Relaxed structures: HfZr2S6

Sheets with different numbers of (0001) layers were taken from layered HfZr2S6, stacked as in the bulk. Each sheet stands free in vacuum, and its atoms and in-plane lattice relaxed.

HfZr2S6 (P-31m), relaxed in HSE06+D3 (VASP):
{"group": "P-31m", "cell": {"a": 6.315, "c": 6.012}, "sites": [["Hf", "1a", 0, 0, 0], ["S", "6k", 0, 0.3305, 0.2388], ["Zr", "2c", "1/3", "2/3", 0]]}

A sheet of HfZr2S6 (P-31m), 1 layer, relaxed in HSE06+D3 (VASP):
9
Lattice="6.324 0 0 -3.162 5.4768 0 0 0 15.9143" pbc="T T F"
S 2.09 0 6.52
S -1.045 1.81 6.52
S 2.117 3.667 6.52
Hf 0 0 7.957
Zr 3.162 1.826 7.957
Zr 0 3.651 7.957
S 4.234 0 9.394
S 1.045 1.81 9.394
S -2.117 3.667 9.394

A sheet of HfZr2S6 (P-31m), 1 layer, relaxed in rev-vdW-DF2 (VASP):
9
Lattice="6.3126 0 0 -3.1563 5.4669 0 0 0 15.9143" pbc="T T F"
S 2.086 0 6.503
S -1.043 1.807 6.503
S 2.113 3.66 6.503
Hf 0 0 7.957
Zr 3.156 1.822 7.957
Zr 0 3.645 7.957
S 4.226 0 9.412
S 1.043 1.807 9.412
S -2.113 3.66 9.412

A sheet of HfZr2S6 (P-31m), 1 layer, relaxed in r2SCAN+D3(BJ) (VASP):
9
Lattice="6.3392 0 0 -3.1696 5.4899 0 0 0 15.9143" pbc="T T F"
S 2.092 0 6.519
S -1.046 1.811 6.519
S 2.124 3.679 6.519
Hf 0 0 7.957
Zr 3.17 1.83 7.957
Zr 0 3.66 7.957
S 4.248 0 9.396
S 1.046 1.811 9.396
S -2.124 3.679 9.396

A sheet of HfZr2S6 (P-31m), 2 layers, relaxed in HSE06+D3 (VASP):
18
Lattice="6.32 0 0 -3.16 5.4733 0 0 0 21.7507" pbc="T T F"
S 2.089 0 6.415
S -1.045 1.809 6.415
S 2.115 3.664 6.415
Hf 0 0 7.852
Zr 3.16 1.824 7.854
Zr 0 3.649 7.854
S 4.232 0 9.288
S 1.044 1.809 9.288
S -2.116 3.665 9.288
S 2.088 0 12.462
S -1.044 1.809 12.462
S 2.116 3.665 12.462
Hf 0 0 13.899
Zr 3.16 1.824 13.897
Zr 0 3.649 13.897
S 4.231 0 15.335
S 1.045 1.809 15.335
S -2.115 3.664 15.335

A sheet of HfZr2S6 (P-31m), 2 layers, relaxed in rev-vdW-DF2 (VASP):
18
Lattice="6.3083 0 0 -3.1541 5.4631 0 0 0 21.7507" pbc="T T F"
S 2.084 0 6.504
S -1.042 1.805 6.504
S 2.112 3.658 6.504
Hf 0 0 7.96
Zr 3.154 1.821 7.96
Zr 0 3.642 7.96
S 4.223 0 9.418
S 1.043 1.806 9.418
S -2.112 3.657 9.418
S 2.085 0 12.333
S -1.043 1.806 12.333
S 2.112 3.657 12.333
Hf 0 0 13.791
Zr 3.154 1.821 13.791
Zr 0 3.642 13.791
S 4.224 0 15.247
S 1.042 1.805 15.247
S -2.112 3.658 15.247

A sheet of HfZr2S6 (P-31m), 2 layers, relaxed in r2SCAN+D3(BJ) (VASP):
18
Lattice="6.3331 0 0 -3.1666 5.4847 0 0 0 21.7507" pbc="T T F"
S 2.09 0 6.498
S -1.045 1.81 6.498
S 2.122 3.675 6.498
Hf 0 0 7.936
Zr 3.167 1.828 7.938
Zr 0 3.656 7.938
S 4.244 0 9.376
S 1.045 1.81 9.376
S -2.122 3.675 9.376
S 2.09 0 12.375
S -1.045 1.81 12.375
S 2.122 3.675 12.375
Hf 0 0 13.815
Zr 3.167 1.828 13.812
Zr 0 3.656 13.812
S 4.243 0 15.253
S 1.045 1.81 15.253
S -2.122 3.675 15.253

A sheet of HfZr2S6 (P-31m), 3 layers, relaxed in HSE06+D3 (VASP):
27
Lattice="6.3162 0 0 -3.1581 5.47 0 0 0 27.5871" pbc="T T F"
S 2.088 0 6.299
S -1.044 1.808 6.299
S 2.114 3.662 6.299
Hf 0 0 7.736
Zr 3.158 1.823 7.738
Zr 0 3.647 7.738
S 4.229 0 9.173
S 1.044 1.808 9.173
S -2.114 3.662 9.173
S 2.088 0 12.358
S -1.044 1.808 12.358
S 2.114 3.662 12.358
Hf 0 0 13.794
Zr 3.158 1.823 13.794
Zr 0 3.647 13.794
S 4.229 0 15.229
S 1.044 1.808 15.229
S -2.114 3.662 15.229
S 2.087 0 18.414
S -1.044 1.808 18.414
S 2.114 3.662 18.414
Zr 3.158 1.823 19.849
Zr 0 3.647 19.849
Hf 0 0 19.851
S 4.228 0 21.288
S 1.044 1.808 21.288
S -2.114 3.662 21.288

A sheet of HfZr2S6 (P-31m), 3 layers, relaxed in rev-vdW-DF2 (VASP):
27
Lattice="6.3095 0 0 -3.1548 5.4642 0 0 0 27.5871" pbc="T T F"
S 2.084 0 6.544
S -1.042 1.805 6.544
S 2.113 3.659 6.544
Hf 0 0 8
Zr 3.155 1.821 7.998
Zr 0 3.643 7.998
S 4.224 0 9.456
S 1.043 1.807 9.456
S -2.112 3.658 9.456
S 2.085 0 12.336
S -1.043 1.806 12.336
S 2.112 3.658 12.336
Hf 0 0 13.794
Zr 3.155 1.821 13.794
Zr 0 3.643 13.794
S 4.224 0 15.251
S 1.043 1.806 15.251
S -2.112 3.658 15.251
S 2.086 0 18.131
S -1.043 1.807 18.131
S 2.112 3.658 18.131
Hf 0 0 19.587
Zr 3.155 1.821 19.589
Zr 0 3.643 19.589
S 4.225 0 21.043
S 1.042 1.805 21.043
S -2.113 3.659 21.043

A sheet of HfZr2S6 (P-31m), 3 layers, relaxed in r2SCAN+D3(BJ) (VASP):
27
Lattice="6.3297 0 0 -3.1649 5.4817 0 0 0 27.5871" pbc="T T F"
S 2.089 0 6.48
S -1.044 1.809 6.48
S 2.12 3.673 6.48
Hf 0 0 7.918
Zr 3.165 1.827 7.922
Zr 0 3.654 7.922
S 4.241 0 9.36
S 1.044 1.809 9.36
S -2.121 3.673 9.36
S 2.089 0 12.355
S -1.044 1.809 12.355
S 2.121 3.673 12.355
Hf 0 0 13.794
Zr 3.165 1.827 13.794
Zr 0 3.654 13.794
S 4.241 0 15.232
S 1.044 1.809 15.232
S -2.121 3.673 15.232
S 2.088 0 18.227
S -1.044 1.809 18.227
S 2.121 3.673 18.227
Hf 0 0 19.669
Zr 3.165 1.827 19.666
Zr 0 3.654 19.666
S 4.241 0 21.107
S 1.044 1.809 21.107
S -2.12 3.673 21.107
